Crystal record: SrMgPd2Ga (I-4m2)

The starting structure is a calculated one from the Alexandria database (agm005021911).

r2SCAN: meta-GGA DFT (our DFT code), gave the structure
HSE06: hybrid DFT (our DFT code), relaxed for itself

Computing times, on virtual CPUs of a shared AMD EPYC server
Method | k-points | One run
r2SCAN (our DFT code) | 9×9×9 | 72 s on 1 CPU
r2SCAN+rVV10 (VASP) | 9×9×9 | not given
HSE06 (our DFT code) | 7×7×7 | 52 s on 4 CPUs
One run is the wall time to compute the 5-atom cell from scratch, at fixed geometry with those k-points, plus any analysis of its bands, orbitals and charges, which differs between methods.

The plasma energy is the unscreened one, from the bands' slopes on the Fermi surface, which was sampled on a fine grid of its own, and not on the k-mesh. It is not the plasmon's energy, which is shifted by transitions between bands. Among metals that have been measured, Drude fits to optical data mostly come within 10% of such values for simple and noble metals. They are up to about 40% lower for transition metals and their compounds, and lower still for strongly correlated ones. The mean over directions is a root mean square. The resistivity is only the part that phonons cause in a perfect, ordered crystal, by the Boltzmann equation with harmonic phonons and no thermal expansion. In tests, half of 74 compounds measured 1.1 to 2 times r2SCAN's value, or 1.2 to 2.1 times PBEsol's, in part from their defects. A quarter measured more, carbides often several times as much, and a few about a third less than was computed. The mean over directions is the inverse of the mean conductivity, and is near a polycrystal's value. HSE06 tends to make a metal's bands too wide and its moments too large, so a GGA is often nearer to measurement.

data_SrMgPd2Ga
_symmetry_space_group_name_H-M 'I-4m2'
_symmetry_Int_Tables_number 119
_cell_length_a 4.258
_cell_length_b 4.258
_cell_length_c 11.509
_cell_angle_alpha 90
_cell_angle_beta 90
_cell_angle_gamma 90
loop_
_atom_site_label
_atom_site_fract_x
_atom_site_fract_y
_atom_site_fract_z
Mg1 0 0.5 0.25
Ga1 0.5 0 0.25
Sr1 0 0 0
Pd1 0 0 0.3806

Property | r2SCAN | HSE06
Formation energy (eV/atom) | −0.659 | −0.731
Volume per atom (Å³) | 20.86 | 21.24
Resistivity from phonons at 300 K (mean over directions), in μΩ cm | 12.6 | n/a
Drude plasma energy (mean over directions), in eV | 5.28 | n/a

It has no band gap in r2SCAN. It has none in HSE06 either.

At 0 K, r2SCAN finds no imaginary vibration in a supercell of 135 atoms.